Relaxed structures: TaAu4

In TaAu4, a fraction x of the Ta atoms was replaced by Sc. Every composition used one cell of 10 atoms with 2 of these sites, and the atoms and the lattice relaxed.

TaAu4 (I4/m), relaxed in PBEsol (our DFT code):
{"group": "I4/m", "cell": {"a": 6.367, "c": 4.173}, "sites": [["Au", "8h", 0.1052, 0.7047, 0.5], ["Ta", "2a", 0, 0, 0]]}

TaAu4 (I4/m), relaxed in BEEF-vdW (VASP):
{"group": "I4/m", "cell": {"a": 6.516, "c": 4.265}, "sites": [["Au", "8h", 0.1062, 0.7056, 0.5], ["Ta", "2a", 0, 0, 0]]}

TaAu4 (I4/m), relaxed in HSE06 (our DFT code):
{"group": "I4/m", "cell": {"a": 6.368, "c": 4.253}, "sites": [["Au", "8h", 0.1055, 0.7049, 0.5], ["Ta", "2a", 0, 0, 0]]}

TaAu4 (I4/m), relaxed in HISS+SOC (our DFT code):
{"group": "I4/m", "cell": {"a": 6.336, "c": 4.234}, "sites": [["Au", "8h", 0.1051, 0.7047, 0.5], ["Ta", "2a", 0, 0, 0]]}

TaAu4 (I4/m), relaxed in BLYP (SIESTA):
{"group": "I4/m", "cell": {"a": 6.595, "c": 4.336}, "sites": [["Au", "8h", 0.1058, 0.7049, 0.5], ["Ta", "2a", 0, 0, 0]]}

ScTaAu8 (P4/m), relaxed in PBEsol (our DFT code):
{"group": "P4/m", "cell": {"a": 6.492, "c": 4.04}, "sites": [["Au", "4j", 0.2065, 0.604, 0], ["Au", "4k", 0.1066, 0.298, 0.5], ["Sc", "1a", 0, 0, 0], ["Ta", "1d", 0.5, 0.5, 0.5]]}

ScTaAu8 (P4/m), relaxed in BEEF-vdW (VASP):
{"group": "P4/m", "cell": {"a": 6.672, "c": 4.118}, "sites": [["Au", "4j", 0.2083, 0.6031, 0], ["Au", "4k", 0.1072, 0.2966, 0.5], ["Sc", "1a", 0, 0, 0], ["Ta", "1d", 0.5, 0.5, 0.5]]}

ScTaAu8 (P4/m), relaxed in HSE06 (our DFT code):
{"group": "P4/m", "cell": {"a": 6.559, "c": 4.053}, "sites": [["Au", "4j", 0.2085, 0.6044, 0], ["Au", "4k", 0.1066, 0.2983, 0.5], ["Sc", "1a", 0, 0, 0], ["Ta", "1d", 0.5, 0.5, 0.5]]}

ScTaAu8 (P4/m), relaxed in HISS+SOC (our DFT code):
{"group": "P4/m", "cell": {"a": 6.528, "c": 4.032}, "sites": [["Au", "4j", 0.2087, 0.6044, 0], ["Au", "4k", 0.1062, 0.2988, 0.5], ["Sc", "1a", 0, 0, 0], ["Ta", "1d", 0.5, 0.5, 0.5]]}

ScTaAu8 (P4/m), relaxed in BLYP (SIESTA):
{"group": "P4/m", "cell": {"a": 6.75, "c": 4.189}, "sites": [["Au", "4j", 0.2077, 0.6013, 0], ["Au", "4k", 0.1064, 0.2959, 0.5], ["Sc", "1a", 0, 0, 0], ["Ta", "1d", 0.5, 0.5, 0.5]]}

ScAu4 (I4/m), relaxed in r2SCAN (our DFT code):
{"group": "I4/m", "cell": {"a": 6.603, "c": 4.062}, "sites": [["Au", "8h", 0.1024, 0.7032, 0.5], ["Sc", "2a", 0, 0, 0]]}

ScAu4 (I4/m), relaxed in BEEF-vdW (VASP):
{"group": "I4/m", "cell": {"a": 6.717, "c": 4.135}, "sites": [["Au", "8h", 0.102, 0.704, 0.5], ["Sc", "2a", 0, 0, 0]]}

ScAu4 (I4/m), relaxed in HISS+SOC (our DFT code):
{"group": "I4/m", "cell": {"a": 6.578, "c": 4.041}, "sites": [["Au", "8h", 0.102, 0.7024, 0.5], ["Sc", "2a", 0, 0, 0]]}

ScAu4 (I4/m), relaxed in BLYP (SIESTA):
{"group": "I4/m", "cell": {"a": 6.796, "c": 4.205}, "sites": [["Au", "8h", 0.1004, 0.7043, 0.5], ["Sc", "2a", 0, 0, 0]]}
